Relaxed structures: RbK2Mn2F7

In RbK2Mn2F7, one Mn atom in 4 was replaced by Al, Fe or Ga. All runs used one cell of 24 atoms, in which the atoms and the lattice relaxed.

RbK2Mn2F7 (I4/mmm), spin-polarized, not the ground state, relaxed in r2SCAN:
{"group": "I4/mmm", "cell": {"a": 4.204, "c": 21.601}, "sites": [["F", "2b", 0, 0, 0.5], ["F", "4e", 0, 0, 0.3047], ["F", "8g", 0, 0.5, 0.0986], ["K", "4e", 0, 0, 0.1854], ["Mn", "4e", 0, 0, 0.4008], ["Rb", "2a", 0, 0, 0]]}

RbK2Mn2F7 (I4/mmm), spin-polarized, not the ground state, relaxed in PBEsol:
{"group": "I4/mmm", "cell": {"a": 4.202, "c": 21.486}, "sites": [["F", "2b", 0, 0, 0.5], ["F", "4e", 0, 0, 0.3046], ["F", "8g", 0, 0.5, 0.0988], ["K", "4e", 0, 0, 0.1852], ["Mn", "4e", 0, 0, 0.4006], ["Rb", "2a", 0, 0, 0]]}

RbK2Mn2F7 (I4/mmm), spin-polarized, not the ground state, relaxed in r2SCAN+rVV10:
{"group": "I4/mmm", "cell": {"a": 4.18, "c": 21.484}, "sites": [["F", "2b", 0, 0, 0.5], ["F", "4e", 0, 0, 0.3042], ["F", "8g", 0, 0.5, 0.0986], ["K", "4e", 0, 0, 0.1853], ["Mn", "4e", 0, 0, 0.4007], ["Rb", "2a", 0, 0, 0]]}

RbK2Mn2F7 (I4/mmm), spin-polarized, not the ground state, relaxed in HSE06:
{"group": "I4/mmm", "cell": {"a": 4.235, "c": 21.77}, "sites": [["F", "2b", 0, 0, 0.5], ["F", "4e", 0, 0, 0.3051], ["F", "8g", 0, 0.5, 0.0987], ["K", "4e", 0, 0, 0.1861], ["Mn", "4e", 0, 0, 0.4009], ["Rb", "2a", 0, 0, 0]]}

RbK2Mn2F7 (I4/mmm), spin-polarized, not the ground state, relaxed in HISS:
{"group": "I4/mmm", "cell": {"a": 4.22, "c": 21.682}, "sites": [["F", "2b", 0, 0, 0.5], ["F", "4e", 0, 0, 0.3049], ["F", "8g", 0, 0.5, 0.0986], ["K", "4e", 0, 0, 0.186], ["Mn", "4e", 0, 0, 0.401], ["Rb", "2a", 0, 0, 0]]}

Al substituting for Mn in RbK2Mn2F7 (I4/mmm), 1 in 4, spin-polarized, not the ground state, relaxed in r2SCAN:
24
Lattice="-4.1658 4.1658 0 -4.252 -4.252 0 2.126 2.126 10.6834" pbc="T T T"
F -4.218 -2.15 2.056
Mn -2.126 -2.126 2.129
F -6.316 -0.052 2.056
F -2.102 -0.034 2.056
F -4.2 2.064 2.056
Mn -2.083 2.083 2.106
K -4.209 -0.043 3.979
K 0 0 4.002
F -2.126 -2.126 4.201
F -2.083 2.083 4.179
F -4.209 -0.043 6.586
K -2.083 2.083 6.748
K -2.126 -2.126 6.778
F 0 0 6.756
Mn -4.209 -0.043 8.581
F -1.819 0.012 8.585
Al 0 0 8.58
F -0.012 1.819 8.585
F -4.153 2.347 8.585
F -2.347 4.153 8.585
F 0 0 10.427
F -4.209 -0.043 10.611
Rb -2.126 -2.126 10.661
Rb -2.083 2.083 10.68

Al substituting for Mn in RbK2Mn2F7 (I4/mmm), 1 in 4, spin-polarized, not the ground state, relaxed in PBEsol:
24
Lattice="-4.1991 4.1991 0 -4.2012 -4.2012 0 2.1006 2.1006 10.6474" pbc="T T T"
Rb -4.2 -0.001 0.02
Rb 0 0 0.02
F -4.189 -2.104 2.064
F -6.303 0.01 2.064
F -2.097 -0.012 2.064
F -4.211 2.102 2.064
Mn -2.1 2.1 2.124
Mn -2.101 -2.101 2.161
K -4.2 -0.001 3.947
K 0 0 3.957
F -2.101 -2.101 4.228
F -2.1 2.1 4.199
F -4.2 -0.001 6.581
F 0 0 6.7
K -2.1 2.1 6.739
K -2.101 -2.101 6.754
F -1.83 0.001 8.525
Al 0 0 8.531
F -0.001 1.83 8.525
F -4.198 2.369 8.525
F -2.369 4.198 8.525
Mn -4.2 -0.001 8.551
F 0 0 10.361
F -4.2 -0.001 10.541

Al substituting for Mn in RbK2Mn2F7 (I4/mmm), 1 in 4, spin-polarized, not the ground state, relaxed in r2SCAN+rVV10:
24
Lattice="-4.1417 4.1417 0 -4.2134 -4.2134 0 2.1067 2.1067 10.6422" pbc="T T T"
Rb -4.178 -0.036 0
F -4.184 -2.128 2.04
F -6.269 -0.043 2.04
F -2.086 -0.029 2.04
F -4.171 2.056 2.04
Mn -2.107 -2.107 2.118
Mn -2.071 2.071 2.1
K -4.178 -0.036 3.96
K 0 0 3.992
F -2.107 -2.107 4.188
F -2.071 2.071 4.17
F -4.178 -0.036 6.547
K -2.107 -2.107 6.743
F 0 0 6.732
K -2.071 2.071 6.719
Mn -4.178 -0.036 8.542
F -1.817 0.011 8.558
Al 0 0 8.551
F -0.011 1.817 8.558
F -4.131 2.325 8.558
F -2.325 4.131 8.558
F 0 0 10.394
Rb -2.107 -2.107 10.626
F -4.178 -0.036 10.571

Fe substituting for Mn in RbK2Mn2F7 (I4/mmm), 1 in 4, spin-polarized, not the ground state, relaxed in r2SCAN:
24
Lattice="-4.2033 4.2033 0 -4.2032 -4.2032 0 2.1016 2.1016 10.7084" pbc="T T T"
F -2.102 2.102 0.004
F -4.197 -2.104 2.104
Mn -2.102 -2.102 2.115
F -6.308 0.006 2.104
F -2.099 -0.006 2.104
F -4.21 2.105 2.104
Mn -2.102 2.102 2.122
K -4.203 0 3.965
K 0 0 3.991
F -2.102 -2.102 4.193
F -2.102 2.102 4.194
F -4.203 0 6.51
F 0 0 6.607
K -2.102 -2.102 6.779
K -2.102 2.102 6.78
Mn -4.203 0 8.579
F -2.099 0 8.597
Fe 0 0 8.589
F -4.203 2.105 8.597
F 0 2.099 8.597
F -2.104 4.203 8.597
F 0 0 10.63
Rb -2.102 -2.102 10.674
Rb -2.102 2.102 10.673

Fe substituting for Mn in RbK2Mn2F7 (I4/mmm), 1 in 4, spin-polarized, not the ground state, relaxed in PBEsol:
24
Lattice="-4.2007 4.2007 0 -4.2004 -4.2004 0 2.1002 2.1002 10.6536" pbc="T T T"
F -2.1 2.1 0.006
F -4.192 -2.103 2.096
Mn -2.1 -2.1 2.114
F -6.304 0.008 2.096
F -2.097 -0.008 2.096
F -4.209 2.103 2.096
Mn -2.1 2.1 2.114
K -4.201 0 3.941
K 0 0 3.963
F -2.1 -2.1 4.176
F -2.1 2.1 4.171
F -4.201 0 6.476
F 0 0 6.571
K -2.1 -2.1 6.754
K -2.1 2.1 6.753
Mn -4.201 0 8.531
Fe 0 0 8.542
F -2.096 0 8.55
F -4.2 2.104 8.55
F 0 2.096 8.55
F -2.104 4.2 8.55
Rb -2.1 -2.1 10.615
F 0 0 10.571
Rb -2.1 2.1 10.614

Fe substituting for Mn in RbK2Mn2F7 (I4/mmm), 1 in 4, spin-polarized, not the ground state, relaxed in r2SCAN+rVV10:
24
Lattice="-4.1789 4.1789 0 -4.1789 -4.1789 0 2.0894 2.0894 10.6492" pbc="T T T"
F -2.089 2.089 0.003
F -4.173 -2.092 2.09
Mn -2.089 -2.089 2.104
F -6.271 0.006 2.09
F -2.086 -0.006 2.09
F -4.185 2.093 2.09
Mn -2.089 2.089 2.113
K -4.179 0 3.94
K 0 0 3.968
F -2.089 -2.089 4.179
F -2.089 2.089 4.182
F -4.179 0 6.464
F 0 0 6.559
K -2.089 -2.089 6.743
K -2.089 2.089 6.744
Mn -4.179 0 8.529
Fe 0 0 8.539
F -2.086 0 8.551
F -4.179 2.093 8.551
F 0 2.086 8.551
F -2.093 4.179 8.551
Rb -2.089 -2.089 10.616
F 0 0 10.573
Rb -2.089 2.089 10.615

Fe substituting for Mn in RbK2Mn2F7 (I4/mmm), 1 in 4, spin-polarized, not the ground state, relaxed in HSE06:
24
Lattice="-4.2356 4.2356 0 -4.2355 -4.2355 0 2.1178 2.1178 10.7942" pbc="T T T"
F -2.118 2.118 0.004
F -4.229 -2.12 2.122
Mn -2.118 -2.118 2.133
F -6.356 0.007 2.122
F -2.116 -0.007 2.122
F -4.242 2.12 2.122
Mn -2.118 2.118 2.136
K -4.236 0 4.012
K 0 0 4.035
F -2.118 -2.118 4.217
F -2.118 2.118 4.215
F -4.236 0 6.574
F 0 0 6.666
K -2.118 -2.118 6.818
K -2.118 2.118 6.819
Mn -4.236 0 8.65
F -2.116 0 8.665
Fe 0 0 8.661
F -4.235 2.12 8.665
F 0 2.116 8.665
F -2.12 4.235 8.665
F 0 0 10.717
Rb -2.118 -2.118 10.761
Rb -2.118 2.118 10.76

Fe substituting for Mn in RbK2Mn2F7 (I4/mmm), 1 in 4, spin-polarized, not the ground state, relaxed in HISS:
24
Lattice="-4.2174 4.2174 0 -4.2174 -4.2174 0 2.1087 2.1087 10.7555" pbc="T T T"
F -2.109 2.109 0.001
F -4.212 -2.111 2.112
Mn -2.109 -2.109 2.121
F -6.328 0.005 2.112
F -2.107 -0.005 2.112
F -4.223 2.111 2.112
Mn -2.109 2.109 2.128
K -4.217 0 3.996
K 0 0 4.02
F -2.109 -2.109 4.204
F -2.109 2.109 4.206
F -4.217 0 6.548
F 0 0 6.635
K -2.109 -2.109 6.793
K -2.109 2.109 6.794
Mn -4.217 0 8.621
F -2.104 0 8.637
Fe 0 0 8.63
F -4.217 2.114 8.637
F 0 2.104 8.637
F -2.114 4.217 8.637
Rb -2.109 -2.109 10.723
F 0 0 10.684
Rb -2.109 2.109 10.722

Ga substituting for Mn in RbK2Mn2F7 (I4/mmm), 1 in 4, spin-polarized, not the ground state, relaxed in r2SCAN (doubtful):
24
Lattice="-4.2058 4.2058 0 -4.206 -4.206 0 2.103 2.103 10.8981" pbc="T T T"
Rb -4.206 0 0.008
Rb 0 0 0.009
F -2.103 -2.103 0.187
F -4.219 -2.106 2.196
Mn -2.103 -2.103 2.22
F -6.312 -0.013 2.196
F -2.1 0.013 2.196
F -4.193 2.106 2.196
Mn -2.103 2.103 2.169
K -4.206 0 4.045
K 0 0 4.045
F -2.103 -2.103 4.291
F -2.103 2.103 4.266
F -4.206 0 6.625
F 0 0 6.713
K -2.103 -2.103 6.844
K -2.103 2.103 6.828
Mn -4.206 0 8.697
F -2.121 0.001 8.653
Ga 0 0 8.688
F -4.205 2.085 8.653
F -0.001 2.121 8.653
F -2.085 4.205 8.653
F -4.206 0 10.852

Ga substituting for Mn in RbK2Mn2F7 (I4/mmm), 1 in 4, spin-polarized, not the ground state, relaxed in PBEsol:
24
Lattice="-4.2169 4.2169 0 -4.217 -4.217 0 2.1085 2.1085 10.789" pbc="T T T"
Rb -4.217 0 0.001
Rb 0 0 0
F -2.109 -2.109 0.169
Mn -2.108 2.108 2.145
F -4.226 -2.109 2.163
Mn -2.109 -2.109 2.184
F -6.326 -0.009 2.163
F -2.108 0.009 2.163
F -4.208 2.109 2.163
K -4.217 0 3.999
K 0 0 3.984
F -2.109 -2.109 4.225
F -2.108 2.108 4.215
F -4.217 0 6.574
F 0 0 6.578
K -2.109 -2.109 6.787
K -2.108 2.108 6.776
Mn -4.217 0 8.617
F -2.169 0 8.603
Ga 0 0 8.615
F -4.217 2.048 8.603
F 0 2.169 8.603
F -2.048 4.217 8.603
F -4.217 0 10.751

Ga substituting for Mn in RbK2Mn2F7 (I4/mmm), 1 in 4, spin-polarized, not the ground state, relaxed in r2SCAN+rVV10 (doubtful: the run may have ended in a false, metastable or unconverged electronic or spin state):
24
Lattice="-4.1876 4.1876 0 -4.1878 -4.1878 0 2.0939 2.0939 10.8143" pbc="T T T"
Rb -4.188 0 0.016
Rb 0 0 0.016
F -2.094 -2.094 0.118
F -4.197 -2.097 2.167
Mn -2.094 -2.094 2.189
F -6.285 -0.01 2.167
F -2.09 0.01 2.167
F -4.178 2.097 2.167
Mn -2.094 2.094 2.152
K -4.188 0 4.006
K 0 0 4.011
F -2.094 2.094 4.24
F -2.094 -2.094 4.256
F -4.188 0 6.562
F 0 0 6.65
K -2.094 -2.094 6.791
K -2.094 2.094 6.78
Mn -4.188 0 8.642
F -2.095 0 8.609
Ga 0 0 8.631
F -4.187 2.093 8.609
F 0 2.095 8.609
F -2.093 4.187 8.609
F -4.188 0 10.792
